Relaxed structures: FePd

In FePd, every Fe atom was replaced by Mn, Co or Ni. Each began in the structure of FePd, and the atoms and the lattice relaxed within its symmetry.

FePd (R-3m), spin-polarized, relaxed in PW91 (SIESTA):
{"group": "R-3m", "cell": {"a": 2.718, "c": 13.038}, "sites": [["Fe", "3a", 0, 0, 0], ["Pd", "3b", 0, 0, 0.5]]}

MnPd (R-3m), spin-polarized, not the ground state, relaxed in PBE (VASP):
{"group": "R-3m", "cell": {"a": 2.871, "c": 12.78}, "sites": [["Mn", "3a", 0, 0, 0], ["Pd", "3b", 0, 0, 0.5]]}

MnPd (R-3m), spin-polarized, not the ground state, relaxed in PW91 (SIESTA):
{"group": "R-3m", "cell": {"a": 2.893, "c": 12.694}, "sites": [["Mn", "3a", 0, 0, 0], ["Pd", "3b", 0, 0, 0.5]]}

CoPd (R-3m), spin-polarized, relaxed in PW91 (SIESTA):
{"group": "R-3m", "cell": {"a": 2.678, "c": 12.909}, "sites": [["Co", "3a", 0, 0, 0], ["Pd", "3b", 0, 0, 0.5]]}

NiPd (R-3m), spin-polarized, relaxed in PW91 (SIESTA):
{"group": "R-3m", "cell": {"a": 2.69, "c": 12.713}, "sites": [["Ni", "3a", 0, 0, 0], ["Pd", "3b", 0, 0, 0.5]]}
